Computed properties of V4Pt5Au (P4/mmm)

The starting structure is a calculated one from the Alexandria database (agm006111830).

Our DFT code relaxed the cell in r2SCAN, with our DFT code's soft PAW datasets, plane waves to 500 eV, Gaussian smearing of 0.1 eV. That geometry also served for the hybrid HSE06 (our DFT code). A copy was also relaxed with PBEsol (our DFT code) and the machine-learned potential PET-OMAD-S.

Computing times, on virtual CPUs of a shared AMD EPYC server
Method | k-points | One run
r2SCAN (our DFT code) | 12×12×2 | 59 s on 1 CPU
r2SCAN (VASP) | 12×12×2 | not given
PBEsol (our DFT code) | 12×12×2 | 43 s on 1 CPU
r2SCAN+SOC (our DFT code) | 12×12×2 | 88 s on 2 CPUs
HSE06 (our DFT code) | 11×11×2 | 31 s on 8 CPUs
PET-OMAD-S | n/a | under 1 s on 1 CPU
PBEsol+DMFT (w2dynamics) | 14×14×2 | not given
One run is the wall time to compute the 10-atom cell from scratch, at fixed geometry with those k-points, plus any analysis of its bands, orbitals and charges, which differs between methods. DMFT's k-points and times are for primitive cells, which can have fewer atoms, and one run covers its bands and all the iterations of its loop.

HSE06 tends to make a metal's bands too wide and its moments too large, so a GGA is often nearer to measurement. The density of states is a broadened average over interpolated bands, and can be 20% or more from the value at the Fermi level itself.

Property | r2SCAN | HSE06 | PBEsol | PET-OMAD-S
Formation energy (eV/atom) | −0.529 | n/a | −0.501 | −0.497
Volume per atom (Å³) | 14.50 | n/a | 14.23 | 14.19
Bulk modulus (GPa) | n/a | n/a | 253 | 240
Density of states at E_F (states/eV per atom) | 0.65 | 0.47 | 0.69 | n/a
Shear modulus (GPa) | n/a | n/a | 109 | 107
Debye temperature from elasticity (K) | n/a | n/a | 358 | 354
Highest phonon at Γ (cm⁻¹) | n/a | n/a | 316 | 314

It has no band gap in r2SCAN, and the states at the Fermi level are mainly V d and Pt d. It has none in HSE06 either. Dynamical mean-field theory (PBEsol+DMFT in w2dynamics; U = 4.9 eV and J = 0.64 eV on V d) describes the paramagnet at 600 K. Such results depend on U and J. The paramagnet is a Fermi liquid. It has a mass enhancement of 1.3 and no large unscreened d moment.

At 0 K, PBEsol finds no imaginary vibration at the zone centre.

{"space_group": "P4/mmm (No. 123)", "abc_angstrom": [2.712, 2.712, 19.712], "angles": [90, 90, 90], "sites": [["V", "2g", 0, 0, 0.0979], ["V", "2g", 0, 0, 0.2936], ["Pt", "1c", 0.5, 0.5, 0], ["Pt", "2h", 0.5, 0.5, 0.1954], ["Pt", "2h", 0.5, 0.5, 0.3846], ["Au", "1b", 0, 0, 0.5]]}